Relaxed structures: TmFe2Si2

Films of TmFe2Si2 with (100) faces were cut to different thicknesses. Each has the bulk's composition, and bare surfaces. The in-plane lattice was held at the bulk's, and all atoms relaxed.

TmFe2Si2 (I4/mmm), spin-polarized, relaxed in PBEsol (VASP):
{"group": "I4/mmm", "cell": {"a": 3.869, "c": 9.593}, "sites": [["Fe", "4d", 0, 0.5, 0.25], ["Si", "4e", 0, 0, 0.3698], ["Tm", "2a", 0, 0, 0]]}

TmFe2Si2 (I4/mmm), spin-polarized, relaxed in LDA+U (our DFT code):
{"group": "I4/mmm", "cell": {"a": 3.852, "c": 9.305}, "sites": [["Fe", "4d", 0, 0.5, 0.25], ["Si", "4e", 0, 0, 0.3676], ["Tm", "2a", 0, 0, 0]]}

TmFe2Si2 (I4/mmm), spin-polarized, relaxed in r2SCAN (our DFT code) (doubtful):
{"group": "I4/mmm", "cell": {"a": 3.837, "c": 9.964}, "sites": [["Fe", "4d", 0, 0.5, 0.25], ["Si", "4e", 0, 0, 0.3755], ["Tm", "2a", 0, 0, 0]]}

TmFe2Si2 (I4/mmm), spin-polarized, relaxed in MS-B86bl (VASP) (doubtful):
{"group": "I4/mmm", "cell": {"a": 3.882, "c": 9.773}, "sites": [["Fe", "4d", 0, 0.5, 0.25], ["Si", "4e", 0, 0, 0.3722], ["Tm", "2a", 0, 0, 0]]}

The (100) surface of TmFe2Si2 (I4/mmm), 3.9 Å film, spin-polarized, relaxed in PBEsol (VASP):
10
Lattice="9.5928 0 0 0 3.869 0 0 0 14.9343" pbc="T T F"
Si 1.216 1.934 6.185
Si 8.377 1.934 6.185
Fe 2.35 0 6.783
Fe 7.243 0 6.783
Tm 4.796 1.934 6.766
Tm 0 0 8.169
Fe 2.447 1.934 8.152
Fe 7.146 1.934 8.152
Si 3.58 0 8.749
Si 6.012 0 8.749

The (100) surface of TmFe2Si2 (I4/mmm), 3.9 Å film, spin-polarized, relaxed in LDA+U (our DFT code):
10
Lattice="9.3051 0 0 0 3.8524 0 0 0 14.9343" pbc="T T F"
Si 1.197 1.926 6.185
Si 8.108 1.926 6.185
Tm 4.653 1.926 6.564
Fe 2.29 0 6.805
Fe 7.015 0 6.805
Fe 2.362 1.926 8.13
Fe 6.943 1.926 8.13
Tm 0 0 8.37
Si 3.455 0 8.749
Si 5.85 0 8.749

The (100) surface of TmFe2Si2 (I4/mmm), 3.9 Å film, spin-polarized, relaxed in r2SCAN (our DFT code) (doubtful):
10
Lattice="9.9645 0 0 0 3.8365 0 0 0 14.9343" pbc="T T F"
Si 1.21 1.918 6.23
Si 8.754 1.918 6.23
Fe 2.424 0 6.707
Fe 7.54 0 6.707
Tm 4.982 1.918 6.704
Tm 0 0 8.231
Fe 2.558 1.918 8.228
Fe 7.407 1.918 8.228
Si 3.772 0 8.705
Si 6.192 0 8.705
